Relaxed structures: MgHf2Ni2

The outermost plane of Hf on both faces of a (100) film of MgHf2Ni2 was replaced by Sc, Ti or Zr. The film has 10 atoms in its cell. They relaxed, at the in-plane lattice that an earlier step gave it.

A (100) film of MgHf2Ni2, about 7 Å thick (on the ordered crystal's own axes), relaxed in PBEsol (our DFT code):
10
Lattice="7.1972 0 0 0 3.1614 0 0 0 18.9722" pbc="T T F"
Hf 6.173 1.581 6.647
Ni 0.915 0 6.9
Mg 3.495 0 7.521
Ni 6.256 0 8.583
Hf 1.155 1.581 8.983
Hf 4.753 1.581 9.989
Ni 2.658 0 10.389
Mg 7.093 0 11.452
Ni 4.513 0 12.072
Hf 2.574 1.581 12.325

A (100) film of MgHf2Ni2, about 7 Å thick (on the ordered crystal's own axes), relaxed in r2SCAN (VASP):
10
Lattice="7.1972 0 0 0 3.1614 0 0 0 18.9722" pbc="T T F"
Hf 6.177 1.581 6.629
Ni 0.919 0 6.883
Mg 3.494 0 7.502
Ni 6.25 0 8.577
Hf 1.153 1.581 8.982
Hf 4.751 1.581 9.99
Ni 2.651 0 10.395
Mg 7.093 0 11.47
Ni 4.518 0 12.089
Hf 2.578 1.581 12.343

A (100) film of MgHf2Ni2, about 7 Å thick (on the ordered crystal's own axes), with Sc for the outermost Hf, relaxed in PBEsol (our DFT code):
10
Lattice="7.1972 0 0 0 3.1614 0 0 0 18.6789" pbc="T T F"
Sc 6.229 1.581 6.419
Ni 0.983 0 6.812
Mg 3.506 0 7.391
Ni 6.191 0 8.402
Hf 1.083 1.581 8.832
Hf 4.682 1.581 9.847
Ni 2.592 0 10.277
Mg 7.105 0 11.288
Ni 4.582 0 11.867
Sc 2.631 1.581 12.26

A (100) film of MgHf2Ni2, about 7 Å thick (on the ordered crystal's own axes), with Sc for the outermost Hf, relaxed in r2SCAN (VASP):
10
Lattice="7.1972 0 0 0 3.1614 0 0 0 18.6789" pbc="T T F"
Sc 6.227 1.581 6.382
Ni 0.999 0 6.797
Mg 3.51 0 7.371
Ni 6.18 0 8.398
Hf 1.077 1.581 8.825
Hf 4.676 1.581 9.854
Ni 2.581 0 10.281
Mg 7.108 0 11.308
Ni 4.597 0 11.882
Sc 2.629 1.581 12.297

A (100) film of MgHf2Ni2, about 7 Å thick (on the ordered crystal's own axes), with Ti for the outermost Hf, spin-polarized, relaxed in PBEsol (our DFT code):
10
Lattice="7.1972 0 0 0 3.1614 0 0 0 18.6789" pbc="T T F"
Ti 6.209 1.581 6.708
Ni 0.855 0 6.778
Mg 3.509 0 7.344
Ni 6.253 0 8.445
Hf 1.166 1.581 8.855
Hf 4.765 1.581 9.824
Ni 2.655 0 10.234
Mg 7.108 0 11.335
Ni 4.453 0 11.901
Ti 2.611 1.581 11.971

A (100) film of MgHf2Ni2, about 7 Å thick (on the ordered crystal's own axes), with Ti for the outermost Hf, spin-polarized, relaxed in r2SCAN (VASP) (doubtful):
10
Lattice="7.1972 0 0 0 3.1614 0 0 0 18.6789" pbc="T T F"
Ti 6.199 1.581 6.646
Ni 0.884 0 6.781
Mg 3.518 0 7.31
Ni 6.247 0 8.453
Hf 1.145 1.581 8.854
Hf 4.743 1.581 9.825
Ni 2.648 0 10.226
Mg 7.117 0 11.369
Ni 4.483 0 11.898
Ti 2.6 1.581 12.033

A (100) film of MgHf2Ni2, about 7 Å thick (on the ordered crystal's own axes), with Zr for the outermost Hf, relaxed in PBEsol (our DFT code):
10
Lattice="7.1972 0 0 0 3.1614 0 0 0 18.6789" pbc="T T F"
Zr 6.159 1.581 6.469
Ni 0.921 0 6.762
Mg 3.495 0 7.38
Ni 6.267 0 8.43
Hf 1.151 1.581 8.842
Hf 4.75 1.581 9.837
Ni 2.668 0 10.249
Mg 7.094 0 11.299
Ni 4.519 0 11.917
Zr 2.56 1.581 12.21

A (100) film of MgHf2Ni2, about 7 Å thick (on the ordered crystal's own axes), with Zr for the outermost Hf, relaxed in r2SCAN (VASP):
10
Lattice="7.1972 0 0 0 3.1614 0 0 0 18.6789" pbc="T T F"
Zr 6.163 1.581 6.423
Ni 0.932 0 6.745
Mg 3.495 0 7.366
Ni 6.258 0 8.421
Hf 1.145 1.581 8.837
Hf 4.743 1.581 9.842
Ni 2.66 0 10.258
Mg 7.094 0 11.313
Ni 4.531 0 11.934
Zr 2.564 1.581 12.256
